Relaxed structures: Ca3PdIn3Sn2

Films of Ca3PdIn3Sn2 with (10-10) faces were cut to different thicknesses. Each has the bulk's composition, and bare surfaces. Indices refer to the conventional cell of the ordered crystal (P-62m). The in-plane lattice was held at the bulk's, and all atoms relaxed.

Ca3PdIn3Sn2 (P-62m), relaxed in PBEsol:
{"group": "P-62m", "cell": {"a": 7.551, "c": 4.482}, "sites": [["Ca", "3f", 0, 0.5931, 0], ["In", "3g", 0, 0.2352, 0.5], ["Pd", "1a", 0, 0, 0], ["Sn", "2d", "1/3", "2/3", 0.5]]}

Ca3PdIn3Sn2 (P-62m), relaxed in r2SCAN+D3(BJ)-ATM:
{"group": "P-62m", "cell": {"a": 7.577, "c": 4.512}, "sites": [["Ca", "3f", 0, 0.593, 0], ["In", "3g", 0, 0.2353, 0.5], ["Pd", "1a", 0, 0, 0], ["Sn", "2d", "1/3", "2/3", 0.5]]}

The (10-10) surface of Ca3PdIn3Sn2 (P-62m), 6.5 Å film, relaxed in r2SCAN:
9
Lattice="7.6155 0 0 0 4.5372 0 0 0 18.3211" pbc="T T F"
Ca 2.341 0 6.592
Sn 7.603 2.269 6.689
In 4.745 2.269 7.613
Pd 3.782 0 9.161
Ca 6.885 0 9.161
In 1.84 2.269 9.161
In 4.745 2.269 10.709
Sn 7.603 2.269 11.632
Ca 2.341 0 11.729

The (10-10) surface of Ca3PdIn3Sn2 (P-62m), 6.5 Å film, relaxed in PBEsol:
9
Lattice="7.5508 0 0 0 4.4818 0 0 0 18.3211" pbc="T T F"
Ca 2.33 0 6.611
Sn 7.535 2.241 6.696
In 4.698 2.241 7.618
Pd 3.748 0 9.161
Ca 6.827 0 9.161
In 1.827 2.241 9.161
In 4.698 2.241 10.703
Sn 7.535 2.241 11.625
Ca 2.33 0 11.71

The (10-10) surface of Ca3PdIn3Sn2 (P-62m), 6.5 Å film, relaxed in r2SCAN+D3(BJ)-ATM:
9
Lattice="7.5772 0 0 0 4.5115 0 0 0 18.3211" pbc="T T F"
Ca 2.335 0 6.586
Sn 7.559 2.256 6.687
In 4.721 2.256 7.614
Pd 3.757 0 9.161
Ca 6.856 0 9.161
In 1.831 2.256 9.161
In 4.721 2.256 10.707
Sn 7.559 2.256 11.634
Ca 2.335 0 11.736

The (10-10) surface of Ca3PdIn3Sn2 (P-62m), 13.1 Å film, relaxed in r2SCAN:
18
Lattice="7.6155 0 0 0 4.5372 0 0 0 24.8601" pbc="T T F"
Ca 2.323 0 6.595
Sn 0.03 2.269 6.804
In 4.736 2.269 7.553
Ca 6.901 0 9.112
In 1.948 2.269 9.116
Pd 3.783 0 9.183
In 4.702 2.269 10.647
Sn 7.603 2.269 11.398
Ca 2.244 0 11.788
Ca 6.052 0 13.072
Sn 3.795 2.269 13.462
In 0.894 2.269 14.214
Ca 3.094 0 15.748
Pd 7.591 0 15.677
In 5.756 2.269 15.744
In 0.928 2.269 17.307
Sn 3.837 2.269 18.056
Ca 6.131 0 18.265

The (10-10) surface of Ca3PdIn3Sn2 (P-62m), 13.1 Å film, relaxed in PBEsol:
18
Lattice="7.5508 0 0 0 4.4818 0 0 0 24.8601" pbc="T T F"
Ca 2.315 0 6.638
Sn 0.025 2.241 6.829
In 4.693 2.241 7.587
Ca 6.845 0 9.136
In 1.93 2.241 9.139
Pd 3.75 0 9.203
In 4.662 2.241 10.665
Sn 7.536 2.241 11.399
Ca 2.222 0 11.799
Ca 5.998 0 13.061
Sn 3.761 2.241 13.461
In 0.886 2.241 14.195
Ca 3.07 0 15.724
Pd 7.525 0 15.657
In 5.706 2.241 15.721
In 0.918 2.241 17.273
Sn 3.8 2.241 18.032
Ca 6.09 0 18.223

The (10-10) surface of Ca3PdIn3Sn2 (P-62m), 13.1 Å film, relaxed in r2SCAN+D3(BJ)-ATM:
18
Lattice="7.5772 0 0 0 4.5115 0 0 0 24.8601" pbc="T T F"
Ca 2.319 0 6.604
Sn 0.025 2.256 6.815
In 4.712 2.256 7.566
Ca 6.871 0 9.127
In 1.935 2.256 9.129
Pd 3.762 0 9.199
In 4.68 2.256 10.657
Sn 7.564 2.256 11.4
Ca 2.23 0 11.796
Ca 6.018 0 13.064
Sn 3.775 2.256 13.46
In 0.892 2.256 14.203
Ca 3.083 0 15.734
Pd 7.55 0 15.661
In 5.724 2.256 15.731
In 0.923 2.256 17.294
Sn 3.813 2.256 18.046
Ca 6.107 0 18.256

The (10-10) surface of Ca3PdIn3Sn2 (P-62m), 19.6 Å film, relaxed in r2SCAN:
27
Lattice="7.6155 0 0 0 4.5372 0 0 0 31.3991" pbc="T T F"
Ca 2.327 0 6.556
Sn 0.031 2.269 6.768
In 4.722 2.269 7.499
Ca 6.895 0 9.067
In 1.948 2.269 9.08
Pd 3.781 0 9.17
In 4.699 2.269 10.618
Sn 7.604 2.269 11.331
Ca 2.233 0 11.794
Ca 6.078 0 13.038
Sn 3.811 2.269 13.474
In 0.897 2.269 14.15
Pd 0.01 0 15.7
Ca 3.088 0 15.7
In 5.847 2.269 15.7
In 0.897 2.269 17.249
Sn 3.811 2.269 17.925
Ca 6.078 0 18.361
Ca 2.233 0 19.606
Sn 7.604 2.269 20.068
In 4.699 2.269 20.781
Pd 3.781 0 22.229
Ca 6.895 0 22.332
In 1.948 2.269 22.319
In 4.722 2.269 23.9
Sn 0.031 2.269 24.631
Ca 2.327 0 24.844

The (10-10) surface of Ca3PdIn3Sn2 (P-62m), 19.6 Å film, relaxed in PBEsol:
27
Lattice="7.5508 0 0 0 4.4818 0 0 0 31.3991" pbc="T T F"
Ca 2.318 0 6.628
Sn 0.024 2.241 6.818
In 4.682 2.241 7.566
Ca 6.842 0 9.119
In 1.932 2.241 9.128
Pd 3.749 0 9.215
In 4.66 2.241 10.664
Sn 7.539 2.241 11.362
Ca 2.213 0 11.826
Ca 6.024 0 13.052
Sn 3.778 2.241 13.496
In 0.889 2.241 14.159
Pd 0.009 0 15.7
Ca 3.064 0 15.7
In 5.79 2.241 15.7
In 0.889 2.241 17.24
Sn 3.778 2.241 17.903
Ca 6.024 0 18.347
Ca 2.213 0 19.573
Sn 7.539 2.241 20.037
In 4.66 2.241 20.736
Pd 3.749 0 22.184
Ca 6.842 0 22.281
In 1.932 2.241 22.271
In 4.682 2.241 23.833
Sn 0.024 2.241 24.581
Ca 2.318 0 24.772

The (10-10) surface of Ca3PdIn3Sn2 (P-62m), 19.6 Å film, relaxed in r2SCAN+D3(BJ)-ATM:
27
Lattice="7.5772 0 0 0 4.5115 0 0 0 31.3991" pbc="T T F"
Ca 2.322 0 6.581
Sn 0.027 2.256 6.793
In 4.7 2.256 7.531
Ca 6.866 0 9.097
In 1.936 2.256 9.108
Pd 3.76 0 9.201
In 4.677 2.256 10.645
Sn 7.566 2.256 11.35
Ca 2.219 0 11.817
Ca 6.045 0 13.046
Sn 3.791 2.256 13.486
In 0.893 2.256 14.155
Pd 0.01 0 15.7
Ca 3.077 0 15.7
In 5.813 2.256 15.7
In 0.893 2.256 17.244
Sn 3.791 2.256 17.913
Ca 6.045 0 18.353
Ca 2.219 0 19.582
Sn 7.566 2.256 20.05
In 4.677 2.256 20.754
Pd 3.76 0 22.198
Ca 6.866 0 22.302
In 1.936 2.256 22.291
In 4.7 2.256 23.868
Sn 0.027 2.256 24.606
Ca 2.322 0 24.818
